Relaxed structures: Mg2Cd2Zn3S7

In Mg2Cd2Zn3S7, every Cd atom was replaced by Be, Hg or Pb. Each began in the structure of Mg2Cd2Zn3S7, and the atoms and the lattice relaxed within its symmetry.

Mg2Cd2Zn3S7 (Cm), relaxed in PBEsol (VASP):
{"group": "Cm", "cell": {"a": 28.237, "b": 3.927, "c": 5.571, "beta": 101.34}, "sites": [["Cd", "2a", 0.0738, 0.5, 0.5777], ["Cd", "2a", 0.3576, 0.5, 0.8598], ["Mg", "2a", 0.282, 0, 0.2817], ["Mg", "2a", 0.4996, 0.5, 0.998], ["S", "2a", 0.075, 0, 0.2977], ["S", "2a", 0.1474, 0.5, 0.9178], ["S", "2a", 0.2116, 0, 0.4802], ["S", "2a", 0.2806, 0.5, 0.0238], ["S", "2a", 0.358, 0, 0.5797], ["S", "2a", 0.4305, 0.5, 0.2008], ["S", "2a", 0.4966, 0, 0.7406], ["Zn", "2a", 0.1463, 0, 0.1499], ["Zn", "2a", 0.2121, 0.5, 0.7143], ["Zn", "2a", 0.4287, 0, 0.4279]]}

Mg2Be2Zn3S7 (Cm), relaxed in PBEsol (VASP):
{"group": "Cm", "cell": {"a": 26.665, "b": 3.713, "c": 5.344, "beta": 101.55}, "sites": [["Be", "2a", 0.0729, 0.5, 0.5753], ["Be", "2a", 0.3578, 0.5, 0.8639], ["Mg", "2a", 0.0006, 0, 0.0038], ["Mg", "2a", 0.2902, 0, 0.2896], ["S", "2a", 0.0053, 0.5, 0.7211], ["S", "2a", 0.0729, 0, 0.3634], ["S", "2a", 0.1377, 0.5, 0.8764], ["S", "2a", 0.2119, 0, 0.452], ["S", "2a", 0.2895, 0.5, 0.0023], ["S", "2a", 0.3614, 0, 0.6559], ["S", "2a", 0.4216, 0.5, 0.1679], ["Zn", "2a", 0.1387, 0, 0.1378], ["Zn", "2a", 0.2119, 0.5, 0.7082], ["Zn", "2a", 0.4276, 0, 0.4324]]}

Mg2Hg2Zn3S7 (Cm), relaxed in PBEsol (VASP):
{"group": "Cm", "cell": {"a": 28.292, "b": 3.938, "c": 5.581, "beta": 101.27}, "sites": [["Hg", "2a", 0.0738, 0.5, 0.5811], ["Hg", "2a", 0.3578, 0.5, 0.8634], ["Mg", "2a", 0.282, 0, 0.2807], ["Mg", "2a", 0.4997, 0.5, 0.9974], ["S", "2a", 0.0752, 0, 0.2942], ["S", "2a", 0.148, 0.5, 0.9192], ["S", "2a", 0.2116, 0, 0.4796], ["S", "2a", 0.2799, 0.5, 0.0238], ["S", "2a", 0.3579, 0, 0.576], ["S", "2a", 0.4312, 0.5, 0.2036], ["S", "2a", 0.4958, 0, 0.7416], ["Zn", "2a", 0.1465, 0, 0.1499], ["Zn", "2a", 0.2121, 0.5, 0.7118], ["Zn", "2a", 0.4286, 0, 0.4277]]}

Mg2Pb2Zn3S7 (Cm), relaxed in PBEsol (VASP):
{"group": "Cm", "cell": {"a": 28.676, "b": 3.934, "c": 5.886, "beta": 100.92}, "sites": [["Mg", "2a", 0.2777, 0, 0.2302], ["Mg", "2a", 0.4992, 0.5, 0.0524], ["Pb", "2a", 0.0647, 0.5, 0.5773], ["Pb", "2a", 0.3681, 0.5, 0.8561], ["S", "2a", 0.0811, 0, 0.2722], ["S", "2a", 0.1515, 0.5, 0.8944], ["S", "2a", 0.212, 0, 0.4491], ["S", "2a", 0.279, 0.5, 0.9809], ["S", "2a", 0.3494, 0, 0.5284], ["S", "2a", 0.4434, 0.5, 0.306], ["S", "2a", 0.4811, 0, 0.8273], ["Zn", "2a", 0.1508, 0, 0.122], ["Zn", "2a", 0.2131, 0.5, 0.6773], ["Zn", "2a", 0.4287, 0, 0.4763]]}

Mg2Pb2Zn3S7 (Cm), held on the lattice of Mg2Cd2Zn3S7, relaxed in r2SCAN (VASP):
{"group": "Cm", "cell": {"a": 28.379, "b": 3.947, "c": 5.599, "beta": 101.32}, "sites": [["Mg", "2a", 0.2795, 0, 0.1877], ["Mg", "2a", 0.4943, 0.5, 0.0261], ["Pb", "2a", 0.0604, 0.5, 0.5383], ["Pb", "2a", 0.3698, 0.5, 0.8297], ["S", "2a", 0.0783, 0, 0.22], ["S", "2a", 0.1499, 0.5, 0.8404], ["S", "2a", 0.2123, 0, 0.3992], ["S", "2a", 0.2783, 0.5, 0.9384], ["S", "2a", 0.355, 0, 0.477], ["S", "2a", 0.4488, 0, 0.0619], ["S", "2a", 0.4772, 0.5, 0.5876], ["Zn", "2a", 0.149, 0, 0.0683], ["Zn", "2a", 0.212, 0.5, 0.6253], ["Zn", "2a", 0.4353, 0, 0.4502]]}

Mg2Pb2Zn3S7 (Cm), held on the lattice of Mg2Cd2Zn3S7, relaxed in PBEsol (VASP):
{"group": "Cm", "cell": {"a": 28.237, "b": 3.927, "c": 5.571, "beta": 101.34}, "sites": [["Mg", "2a", 0.2794, 0, 0.1867], ["Mg", "2a", 0.4948, 0.5, 0.0298], ["Pb", "2a", 0.0598, 0.5, 0.5399], ["Pb", "2a", 0.3702, 0.5, 0.8306], ["S", "2a", 0.079, 0, 0.2249], ["S", "2a", 0.1496, 0.5, 0.8401], ["S", "2a", 0.212, 0, 0.3994], ["S", "2a", 0.2785, 0.5, 0.9348], ["S", "2a", 0.3552, 0, 0.4785], ["S", "2a", 0.4477, 0, 0.0583], ["S", "2a", 0.4778, 0.5, 0.5856], ["Zn", "2a", 0.149, 0, 0.0671], ["Zn", "2a", 0.2117, 0.5, 0.6241], ["Zn", "2a", 0.4352, 0, 0.4502]]}
